Relaxed structures: ZrMo4

The outermost plane of Mo on both faces of a (100) film of ZrMo4 was replaced by Cr, Nb or W. The film has 10 atoms in its cell. They relaxed, at the in-plane lattice that an earlier step gave it.

A (100) film of ZrMo4, about 7 Å thick ({210} on the underlying cubic axes), relaxed in PBEsol:
10
Lattice="3.1718 0 0 0 7.163 0 0 0 19.324" pbc="T T F"
Mo 1.586 0.7 6.808
Mo 0 5.963 7.273
Zr 1.586 3.666 7.605
Mo 0 1.393 8.688
Mo 1.586 6.429 9.374
Mo 0 4.316 9.95
Mo 1.586 2.189 10.636
Zr 0 7.078 11.719
Mo 1.586 4.781 12.051
Mo 0 2.882 12.516

A (100) film of ZrMo4, about 7 Å thick ({210} on the underlying cubic axes), relaxed in r2SCAN:
10
Lattice="3.1718 0 0 0 7.163 0 0 0 19.324" pbc="T T F"
Mo 1.586 0.699 6.769
Mo 0 5.965 7.234
Zr 1.586 3.662 7.577
Mo 0 1.385 8.678
Mo 1.586 6.425 9.365
Mo 0 4.32 9.959
Mo 1.586 2.196 10.646
Zr 0 7.082 11.747
Mo 1.586 4.779 12.09
Mo 0 2.882 12.554

A (100) film of ZrMo4, about 7 Å thick ({210} on the underlying cubic axes), with Cr for the outermost Mo, relaxed in PBEsol:
10
Lattice="3.1718 0 0 0 7.163 0 0 0 18.7071" pbc="T T F"
Cr 1.586 0.665 6.695
Mo 0 6.021 6.971
Zr 1.586 3.691 7.287
Mo 0 1.384 8.378
Mo 1.586 6.42 9.111
Mo 0 4.324 9.596
Mo 1.586 2.197 10.329
Zr 0 7.054 11.42
Mo 1.586 4.724 11.736
Cr 0 2.917 12.012

A (100) film of ZrMo4, about 7 Å thick ({210} on the underlying cubic axes), with Cr for the outermost Mo, relaxed in r2SCAN:
10
Lattice="3.1718 0 0 0 7.163 0 0 0 18.7071" pbc="T T F"
Cr 1.586 0.667 6.662
Mo 0 6.026 6.93
Zr 1.586 3.686 7.257
Mo 0 1.374 8.367
Mo 1.586 6.415 9.108
Mo 0 4.329 9.599
Mo 1.586 2.208 10.34
Zr 0 7.059 11.45
Mo 1.586 4.719 11.777
Cr 0 2.914 12.045

A (100) film of ZrMo4, about 7 Å thick ({210} on the underlying cubic axes), with Nb for the outermost Mo, relaxed in PBEsol:
10
Lattice="3.1718 0 0 0 7.163 0 0 0 18.7071" pbc="T T F"
Nb 1.586 0.65 6.356
Mo 0 5.912 6.94
Zr 1.586 3.666 7.319
Mo 0 1.384 8.399
Mo 1.586 6.431 9.038
Mo 0 4.314 9.669
Mo 1.586 2.198 10.308
Zr 0 7.079 11.388
Mo 1.586 4.833 11.767
Nb 0 2.931 12.351

A (100) film of ZrMo4, about 7 Å thick ({210} on the underlying cubic axes), with Nb for the outermost Mo, relaxed in r2SCAN:
10
Lattice="3.1718 0 0 0 7.163 0 0 0 18.7071" pbc="T T F"
Nb 1.586 0.64 6.307
Mo 0 5.911 6.889
Zr 1.586 3.66 7.294
Mo 0 1.376 8.393
Mo 1.586 6.427 9.026
Mo 0 4.318 9.681
Mo 1.586 2.206 10.314
Zr 0 7.084 11.413
Mo 1.586 4.834 11.818
Nb 0 2.941 12.4

A (100) film of ZrMo4, about 7 Å thick ({210} on the underlying cubic axes), with W for the outermost Mo, relaxed in PBEsol:
10
Lattice="3.1718 0 0 0 7.163 0 0 0 18.7071" pbc="T T F"
W 1.586 0.707 6.496
Mo 0 5.947 6.949
Zr 1.586 3.67 7.296
Mo 0 1.393 8.375
Mo 1.586 6.427 9.059
Mo 0 4.318 9.649
Mo 1.586 2.189 10.332
Zr 0 7.074 11.411
Mo 1.586 4.798 11.758
W 0 2.875 12.212

A (100) film of ZrMo4, about 7 Å thick ({210} on the underlying cubic axes), with W for the outermost Mo, relaxed in r2SCAN:
10
Lattice="3.1718 0 0 0 7.163 0 0 0 18.7071" pbc="T T F"
W 1.586 0.709 6.464
Mo 0 5.951 6.912
Zr 1.586 3.668 7.269
Mo 0 1.385 8.365
Mo 1.586 6.423 9.052
Mo 0 4.321 9.655
Mo 1.586 2.196 10.342
Zr 0 7.076 11.438
Mo 1.586 4.794 11.795
W 0 2.873 12.243
